Computed properties of BaMgBi2 (I4/mmm)

The starting structure is a calculated one, made by putting other elements into a structure from the Materials Project or the Crystallography Open Database and relaxing it with the learned potential PET-OMat.

Method
PBEsol: plane-wave DFT (our DFT code), gave the structure
SevenNet-0: machine-learned potential, relaxed for itself
r2SCAN: meta-GGA DFT (VASP), relaxed for itself
HSE06: hybrid DFT (our DFT code), relaxed for itself

Computing times, on virtual CPUs of a shared AMD EPYC server
Method | k-points | One run
PBEsol (our DFT code) | 8×8×8 | 49 s on 1 CPU
r2SCAN (VASP) | 8×8×8 | not given
v2-sregTM (VASP) | 8×8×8 | not given
HSE06 (our DFT code) | 8×8×8 | 45 s on 16 CPUs
HISS (our DFT code) | 8×8×8 | 52 s on 16 CPUs
SevenNet-0 | n/a | under 1 s on 1 CPU
One run is the wall time to compute the 8-atom cell from scratch, at fixed geometry with those k-points, plus any analysis of its bands, orbitals and charges, which differs between methods.

A machine-learned potential finds that this structure, once disturbed, distorts and gains at least 6 meV per atom.

Structure
The crystal is tetragonal (I4/mmm). Its primitive cell in POSCAR format:
BaMgBi2
1.0
0 -4.6487 0
-4.6487 0 0
2.3244 -2.3244 -12.253
Mg Ba Bi
2 2 4
Direct
0.75 0.75 0.5
0.25 0.25 0.5
0.1131 0.8869 0.7737
0.8869 0.1131 0.2263
0.5 0 0
0 0.5 0
0.3252 0.6748 0.3496
0.6748 0.3252 0.6504

Properties
Property | PBEsol | SevenNet-0 | r2SCAN | HSE06
Formation energy (eV/atom) | −0.688 | −0.675 | −0.809 | −0.783
Volume per atom (Å³) | 33.10 | 35.61 | 34.58 | 34.36
Bulk modulus (GPa) | 34 | 22 | n/a | n/a
Shear modulus (GPa) | 24 | 11 | n/a | n/a
Debye temperature from elasticity (K) | 188 | 130 | n/a | n/a
Highest TO phonon at Γ (cm⁻¹) | 251 | 185 | n/a | n/a

It has no band gap in PBEsol.

Stability
At 0 K, PBEsol finds it unstable, with imaginary vibration at the zone centre (down to 50i cm⁻¹).